Relaxed structures: FeV2O4

In FeV2O4, one Fe atom in 4 was replaced by Mg, Al or Au. All runs used one cell of 28 atoms, in which the atoms and the lattice relaxed.

Mg substituting for Fe in FeV2O4 (Fd-3m), 1 in 4, spin-polarized, relaxed in PBEsol:
{"group": "P-4m2", "cell": {"a": 5.873, "c": 8.297}, "sites": [["Fe", "1b", 0.5, 0.5, 0], ["Fe", "2g", 0, 0.5, 0.7495], ["Mg", "1d", 0, 0, 0.5], ["O", "4j", 0, 0.2321, 0.882], ["O", "4j", 0, 0.2705, 0.3634], ["O", "4k", 0.2322, 0.5, 0.1317], ["O", "4k", 0.2649, 0.5, 0.6149], ["V", "4j", 0, 0.2501, 0.1234], ["V", "4k", 0.2521, 0.5, 0.3726]]}

Mg substituting for Fe in FeV2O4 (Fd-3m), 1 in 4, spin-polarized, relaxed in r2SCAN:
{"group": "P-4m2", "cell": {"a": 5.937, "c": 8.369}, "sites": [["Fe", "1b", 0.5, 0.5, 0], ["Fe", "2g", 0, 0.5, 0.7476], ["Mg", "1d", 0, 0, 0.5], ["O", "4j", 0, 0.2348, 0.8806], ["O", "4j", 0, 0.2695, 0.3614], ["O", "4k", 0.2326, 0.5, 0.1272], ["O", "4k", 0.2647, 0.5, 0.616], ["V", "4j", 0, 0.2488, 0.1228], ["V", "4k", 0.252, 0.5, 0.37]]}

Al substituting for Fe in FeV2O4 (Fd-3m), 1 in 4, spin-polarized, relaxed in PBEsol:
{"group": "P-4m2", "cell": {"a": 5.842, "c": 8.294}, "sites": [["Al", "1d", 0, 0, 0.5], ["Fe", "1b", 0.5, 0.5, 0], ["Fe", "2g", 0, 0.5, 0.7535], ["O", "4j", 0, 0.2339, 0.8862], ["O", "4j", 0, 0.2515, 0.3761], ["O", "4k", 0.2334, 0.5, 0.1374], ["O", "4k", 0.2667, 0.5, 0.6182], ["V", "4j", 0, 0.249, 0.1263], ["V", "4k", 0.252, 0.5, 0.3777]]}

Al substituting for Fe in FeV2O4 (Fd-3m), 1 in 4, spin-polarized, relaxed in r2SCAN:
{"group": "P-4m2", "cell": {"a": 5.915, "c": 8.341}, "sites": [["Al", "1d", 0, 0, 0.5], ["Fe", "1b", 0.5, 0.5, 0], ["Fe", "2g", 0, 0.5, 0.7533], ["O", "4j", 0, 0.2354, 0.8847], ["O", "4j", 0, 0.2515, 0.3797], ["O", "4k", 0.2356, 0.5, 0.1374], ["O", "4k", 0.2659, 0.5, 0.621], ["V", "4j", 0, 0.2491, 0.1289], ["V", "4k", 0.2507, 0.5, 0.3801]]}

Al substituting for Fe in FeV2O4 (Fd-3m), 1 in 4, spin-polarized, relaxed in HISS:
{"group": "P-4m2", "cell": {"a": 5.978, "c": 8.307}, "sites": [["Al", "1d", 0, 0, 0.5], ["Fe", "1b", 0.5, 0.5, 0], ["Fe", "2g", 0, 0.5, 0.7474], ["O", "4j", 0, 0.2227, 0.8847], ["O", "4j", 0, 0.2502, 0.3783], ["O", "4k", 0.2204, 0.5, 0.1378], ["O", "4k", 0.2774, 0.5, 0.6195], ["V", "4j", 0, 0.2482, 0.128], ["V", "4k", 0.2513, 0.5, 0.3816]]}

Au substituting for Fe in FeV2O4 (Fd-3m), 1 in 4, spin-polarized, relaxed in PBEsol:
{"group": "P-4m2", "cell": {"a": 5.888, "c": 8.456}, "sites": [["Au", "1d", 0, 0, 0.5], ["Fe", "1b", 0.5, 0.5, 0], ["Fe", "2g", 0, 0.5, 0.7385], ["O", "4j", 0, 0.2354, 0.8794], ["O", "4j", 0, 0.2894, 0.3413], ["O", "4k", 0.2318, 0.5, 0.1268], ["O", "4k", 0.2649, 0.5, 0.6087], ["V", "4j", 0, 0.2492, 0.1152], ["V", "4k", 0.2567, 0.5, 0.3664]]}

Au substituting for Fe in FeV2O4 (Fd-3m), 1 in 4, spin-polarized, relaxed in r2SCAN:
{"group": "P-4m2", "cell": {"a": 5.957, "c": 8.522}, "sites": [["Au", "1d", 0, 0, 0.5], ["Fe", "1b", 0.5, 0.5, 0], ["Fe", "2g", 0, 0.5, 0.7388], ["O", "4j", 0, 0.2354, 0.8782], ["O", "4j", 0, 0.2883, 0.3373], ["O", "4k", 0.2331, 0.5, 0.1218], ["O", "4k", 0.2647, 0.5, 0.6116], ["V", "4j", 0, 0.249, 0.114], ["V", "4k", 0.2544, 0.5, 0.3651]]}

Au substituting for Fe in FeV2O4 (Fd-3m), 1 in 4, spin-polarized, relaxed in HISS:
{"group": "P-4m2", "cell": {"a": 5.989, "c": 8.618}, "sites": [["Au", "1d", 0, 0, 0.5], ["Fe", "1b", 0.5, 0.5, 0], ["Fe", "2g", 0, 0.5, 0.7382], ["O", "4j", 0, 0.2271, 0.8887], ["O", "4j", 0, 0.2912, 0.3407], ["O", "4k", 0.2392, 0.5, 0.124], ["O", "4k", 0.2777, 0.5, 0.6116], ["V", "4j", 0, 0.2506, 0.1179], ["V", "4k", 0.2509, 0.5, 0.3685]]}
